Relaxed structures: W2GeSi3

In W2GeSi3, every Si atom was replaced by Sn or Pt. Each began in the structure of W2GeSi3, and the atoms and the lattice relaxed within its symmetry.

W2GeSi3 (Cm), relaxed in r2SCAN (VASP):
{"group": "Cm", "cell": {"a": 8.533, "b": 3.241, "c": 6.487, "beta": 112.31}, "sites": [["Ge", "2a", 0.1664, 0.5, 0.8344], ["Si", "2a", 0.1639, 0.5, 0.3306], ["Si", "2a", 0.3355, 0, 0.6624], ["Si", "2a", 0.3367, 0, 0.1735], ["W", "2a", 0.4978, 0.5, 0.4958], ["W", "2a", 0.4997, 0.5, 0.0034]]}

W2GeSi3 (Cm), relaxed in PBEsol (VASP):
{"group": "Cm", "cell": {"a": 8.541, "b": 3.23, "c": 6.465, "beta": 112.22}, "sites": [["Ge", "2a", 0.1666, 0.5, 0.8344], ["Si", "2a", 0.1644, 0.5, 0.3309], ["Si", "2a", 0.3353, 0, 0.6626], ["Si", "2a", 0.3362, 0, 0.1729], ["W", "2a", 0.4978, 0.5, 0.4958], ["W", "2a", 0.4997, 0.5, 0.0033]]}

W2GeSn3 (Cm), relaxed in PBEsol (VASP):
{"group": "Cm", "cell": {"a": 9.577, "b": 3.487, "c": 7.014, "beta": 111.36}, "sites": [["Ge", "2a", 0.1461, 0.5, 0.8207], ["Sn", "2a", 0.1624, 0.5, 0.3329], ["Sn", "2a", 0.3352, 0, 0.6797], ["Sn", "2a", 0.3391, 0, 0.1574], ["W", "2a", 0.0045, 0, 0.5127], ["W", "2a", 0.0126, 0, 0.9965]]}

W2GePt3 (Cm), relaxed in PBEsol (VASP):
{"group": "Cm", "cell": {"a": 9.312, "b": 2.781, "c": 7.567, "beta": 113.13}, "sites": [["Ge", "2a", 0.1778, 0.5, 0.8431], ["Pt", "2a", 0.1589, 0.5, 0.3253], ["Pt", "2a", 0.3175, 0, 0.6597], ["Pt", "2a", 0.3464, 0, 0.1737], ["W", "2a", 0.0063, 0, 0.9878], ["W", "2a", 0.4931, 0.5, 0.5103]]}
